Relaxed structures: Sb2Se2Te

In Sb2Se2Te, one Sb atom in 14 (next to 6 Se) was replaced by Na or Re. All runs used one cell of 35 atoms, in which the atoms and the lattice relaxed.

Na substituting for Sb (next to 6 Se) in Sb2Se2Te (R3m), 1 in 14, relaxed in r2SCAN+rVV10:
{"group": "R3", "cell": {"a": 10.83, "c": 29.57}, "sites": [["Na", "3a", 0, 0, 0.7906], ["Sb", "3a", 0, 0, 0.997], ["Sb", "9b", 0.0457, 0.8051, 0.4574], ["Sb", "9b", 0.0474, 0.8096, 0.6649], ["Sb", "9b", 0.1411, 0.4308, 0.9995], ["Sb", "9b", 0.1475, 0.4244, 0.7898], ["Se", "3a", 0, 0, 0.1731], ["Se", "3a", 0, 0, 0.3914], ["Se", "9b", 0.0432, 0.8076, 0.0605], ["Se", "9b", 0.048, 0.794, 0.8405], ["Se", "9b", 0.1369, 0.4302, 0.1745], ["Se", "9b", 0.1445, 0.4271, 0.394], ["Te", "3a", 0, 0, 0.6046], ["Te", "9b", 0.0497, 0.8119, 0.2725], ["Te", "9b", 0.1433, 0.429, 0.6046]]}

Na substituting for Sb (next to 6 Se) in Sb2Se2Te (R3m), 1 in 14, relaxed in rVV10:
{"group": "R3", "cell": {"a": 11.097, "c": 29.356}, "sites": [["Na", "3a", 0, 0, 0.7912], ["Sb", "3a", 0, 0, 0.9957], ["Sb", "9b", 0.047, 0.8052, 0.4589], ["Sb", "9b", 0.0471, 0.8089, 0.6629], ["Sb", "9b", 0.1407, 0.431, 0.9981], ["Sb", "9b", 0.1467, 0.4241, 0.7915], ["Se", "3a", 0, 0, 0.1764], ["Se", "3a", 0, 0, 0.392], ["Se", "9b", 0.043, 0.8071, 0.0608], ["Se", "9b", 0.048, 0.7978, 0.843], ["Se", "9b", 0.1376, 0.4294, 0.1774], ["Se", "9b", 0.1432, 0.4263, 0.3942], ["Te", "3a", 0, 0, 0.6016], ["Te", "9b", 0.0495, 0.8122, 0.2696], ["Te", "9b", 0.1434, 0.4295, 0.602]]}

Re substituting for Sb (next to 6 Se) in Sb2Se2Te (R3m), 1 in 14, spin-polarized, relaxed in r2SCAN+rVV10:
{"group": "R3", "cell": {"a": 10.848, "c": 29.297}, "sites": [["Re", "3a", 0, 0, 0.216], ["Sb", "3a", 0, 0, 0.0013], ["Sb", "9b", 0.0488, 0.2412, 0.8757], ["Sb", "9b", 0.0514, 0.2384, 0.668], ["Sb", "9b", 0.141, 0.7179, 0.2105], ["Sb", "9b", 0.1434, 0.7157, 0.0016], ["Se", "3a", 0, 0, 0.6066], ["Se", "3a", 0, 0, 0.8243], ["Se", "9b", 0.042, 0.2137, 0.2653], ["Se", "9b", 0.0509, 0.2425, 0.4922], ["Se", "9b", 0.1415, 0.7164, 0.606], ["Se", "9b", 0.1647, 0.7079, 0.8323], ["Te", "3a", 0, 0, 0.3958], ["Te", "9b", 0.0491, 0.2384, 0.0618], ["Te", "9b", 0.1397, 0.7099, 0.3946]]}

Re substituting for Sb (next to 6 Se) in Sb2Se2Te (R3m), 1 in 14, spin-polarized, relaxed in rVV10:
{"group": "R3", "cell": {"a": 11.115, "c": 29.048}, "sites": [["Re", "3a", 0, 0, 0.7865], ["Sb", "3a", 0, 0, 0.9969], ["Sb", "9b", 0.0494, 0.8101, 0.6634], ["Sb", "9b", 0.0504, 0.8087, 0.4577], ["Sb", "9b", 0.1409, 0.4262, 0.7922], ["Sb", "9b", 0.1454, 0.4284, 0.9964], ["Se", "3a", 0, 0, 0.1785], ["Se", "3a", 0, 0, 0.3944], ["Se", "9b", 0.0408, 0.8331, 0.8369], ["Se", "9b", 0.0512, 0.8099, 0.0613], ["Se", "9b", 0.1435, 0.4252, 0.1774], ["Se", "9b", 0.1627, 0.4546, 0.4018], ["Te", "3a", 0, 0, 0.6018], ["Te", "9b", 0.0428, 0.8057, 0.2689], ["Te", "9b", 0.1434, 0.4286, 0.6019]]}
